Relaxed structures: Si

The crystal structure of Si was changed from P6/mmm to β-tin or Cmcm. The composition was held, and the atoms and the lattice relaxed within each structure's symmetry.

Si (P6/mmm), started as P6/mmm, unstable to distortion according to a learned potential, relaxed in PBEsol+D3 (GPAW):
{"group": "P6/mmm", "cell": {"a": 2.629, "c": 2.448}, "sites": [["Si", "1b", 0, 0, 0.5]]}

Si (P6/mmm), started as P6/mmm, unstable to distortion according to a learned potential, relaxed in OFR2 (VASP):
{"group": "P6/mmm", "cell": {"a": 2.65, "c": 2.461}, "sites": [["Si", "1b", 0, 0, 0.5]]}

Si (P6/mmm), started as P6/mmm, unstable to distortion according to a learned potential, relaxed in r2SCAN+D4 (VASP):
{"group": "P6/mmm", "cell": {"a": 2.639, "c": 2.45}, "sites": [["Si", "1b", 0, 0, 0.5]]}

Si (P6/mmm), started as P6/mmm, unstable to distortion according to a learned potential, relaxed in HSE12 (VASP):
{"group": "P6/mmm", "cell": {"a": 2.606, "c": 2.486}, "sites": [["Si", "1b", 0, 0, 0.5]]}

Si (P6/mmm), started as P6/mmm, unstable to distortion according to a learned potential, relaxed in vdW-DF-cx (SIESTA):
{"group": "P6/mmm", "cell": {"a": 2.673, "c": 2.479}, "sites": [["Si", "1b", 0, 0, 0.5]]}

Si (I41/amd), relaxed in r2SCAN (VASP):
{"group": "I4_1/amd", "origin": 2, "cell": {"a": 4.773, "c": 2.678}, "sites": [["Si", "4a", 0, 0.25, 0.875]]}

Si (I41/amd), relaxed in PBEsol+D3 (GPAW):
{"group": "I4_1/amd", "origin": 2, "cell": {"a": 4.763, "c": 2.628}, "sites": [["Si", "4a", 0, 0.25, 0.875]]}

Si (I41/amd), relaxed in OFR2 (VASP):
{"group": "I4_1/amd", "origin": 2, "cell": {"a": 4.777, "c": 2.677}, "sites": [["Si", "4a", 0, 0.25, 0.875]]}

Si (I41/amd), relaxed in r2SCAN+D4 (VASP):
{"group": "I4_1/amd", "origin": 2, "cell": {"a": 4.756, "c": 2.663}, "sites": [["Si", "4a", 0, 0.25, 0.875]]}

Si (I41/amd), relaxed in HSE12 (VASP):
{"group": "I4_1/amd", "origin": 2, "cell": {"a": 4.767, "c": 2.636}, "sites": [["Si", "4a", 0, 0.25, 0.875]]}

Si (I41/amd), relaxed in HSE06 (VASP):
{"group": "I4_1/amd", "origin": 2, "cell": {"a": 4.778, "c": 2.636}, "sites": [["Si", "4a", 0, 0.25, 0.875]]}
